InAl2GaAs3Sb (Cm)

InAl2GaAs3Sb was derived from InGa3As3Sb (Cm; itself made from GaAs by substitution) by replacing 66.7% of the Ga by Al in an ordered pattern.

How was it computed?
The DFT code relaxed the cell in PBEsol, with the DFT code's soft PAW datasets, plane waves to 420 eV, Gaussian smearing of 0.02 eV. That geometry also served for the hybrid HSE06. A copy was also relaxed with the machine-learned potential SevenNet-l3i5+D3(BJ).

Computing times, on virtual CPUs of a shared Intel Xeon (Granite Rapids) server
Method | k-points | One run
PBEsol | 7×7×4 | 3.6 min on 1 CPU
HSE06 | 4×4×2 | 8.1 min on 1 CPU
SevenNet-l3i5+D3(BJ) | n/a | 1 s on 1 CPU
One run is the wall time to compute the 8-atom cell from scratch, at fixed geometry with those k-points, plus any analysis of its bands, orbitals and charges, which differs between methods.

Where are the atoms?
data_InAl2GaAs3Sb
_symmetry_space_group_name_H-M 'Cm'
_symmetry_Int_Tables_number 8
_cell_length_a 13.817
_cell_length_b 4.17
_cell_length_c 7.206
_cell_angle_alpha 90
_cell_angle_beta 99.79
_cell_angle_gamma 90
loop_
_atom_site_label
_atom_site_fract_x
_atom_site_fract_y
_atom_site_fract_z
Al1 0.0064 0 0.0172
Ga1 0.7506 0 0.2453
Al2 0.2414 0 0.7497
As1 0.6952 0 0.56
As2 0.1877 0 0.0674
As3 0.9314 0 0.2973
In1 0.5022 0 0.4878
Sb1 0.4352 0 0.8255

What does the calculation predict?
Property | PBEsol | HSE06 | SevenNet-l3i5+D3(BJ)
Band gap (eV) | 0.10 | 0.88 | n/a
Formation energy (eV/atom) | −0.241 | n/a | −0.238
Volume per atom (Å³) | 25.57 | n/a | 25.94
Bulk modulus (GPa) | 61 | n/a | 60

The PBEsol gap is so narrow that the bands may be crossed or inverted. The tight-binding model GFN1-xTB has no result, as it failed a test of convergence.

What is known of its stability?
At 0 K, PBEsol finds no imaginary vibration at the zone centre. Its PBEsol energy of mixing from InGa3As3Sb and InAl3As3Sb in the Cm structure is +11 meV/atom.